Tetragonal Mg4S2SeTe from first principles

This crystal was derived from Cd4S2SeTe (I-42m) by replacing Cd by Mg.

How was it computed?
The geometry is from r2SCAN (our DFT code, 500 eV cutoff) under symmetry constraints. Values from the hybrid HSE06 (VASP) and PBEsol (our DFT code) follow a separate relaxation.

Computing times, on virtual CPUs of a shared AMD EPYC server
Method | k-points | One run
r2SCAN (our DFT code) | 6×6×6 | 69 s on 1 CPU
PBEsol (our DFT code) | 6×6×6 | 47 s on 1 CPU
r2SCAN+rVV10 (our DFT code) | 6×6×6 | 48 s on 1 CPU
M06-SX (VASP) | 3×3×3 | not given
HSE06 (VASP) | 3×3×3 | not given
One run is the wall time to compute the 8-atom cell from scratch, at fixed geometry with those k-points, plus any analysis of its bands, orbitals and charges, which differs between methods. Semilocal runs correct the energies, forces and stresses of M06-SX (VASP) and HSE06 (VASP) for a coarse k-mesh, and a single run's time leaves them out.

Spin-orbit coupling is left out of the properties listed below, though the crystal holds Te. The formation energy's elemental references include the S8 molecule. The HSE06 k-mesh is coarse, which can put its gap about 0.1 eV off.

What does the calculation predict?
Property | Method and value
Band gap (eV) | r2SCAN gives 2.80, HSE06 gives 3.12, PBEsol gives 2.14
Formation energy (eV/atom) | r2SCAN gives −1.431, HSE06 gives −1.352, PBEsol gives −1.191
Volume per atom (Å³) | r2SCAN gives 26.04, HSE06 gives 25.97, PBEsol gives 25.84
Mean static permittivity | PBEsol gives 7.4
Bulk modulus (GPa) | PBEsol gives 49
Harmonic-mean electron mass (m_e) | r2SCAN gives 0.287, PBEsol gives 0.244

In r2SCAN the gap is indirect; the valence edge is mainly Te p and Se p; the conduction edge is mainly Mg s and Mg p.

What is known of its stability?
At 0 K, r2SCAN finds no imaginary vibration at the zone centre.

Where are the atoms?
The crystal is tetragonal (I-42m). Its primitive cell in fractional coordinates:
a, b, c = 7.236, 7.236, 7.236 Å; α, β, γ = 131.46°, 131.46°, 71.08°
S 0.25 0.75 0.5
S 0.75 0.25 0.5
Se 0.5 0.5 0
Mg 0.1262 0.5997 0
Mg 0.4003 0.4003 0.5265
Mg 0.5997 0.1262 0
Mg 0.8738 0.8738 0.4735
Te 0 0 0

Mg has 2 S at 2.49, 1 Se at 2.56 and 1 Te at 2.74 Å.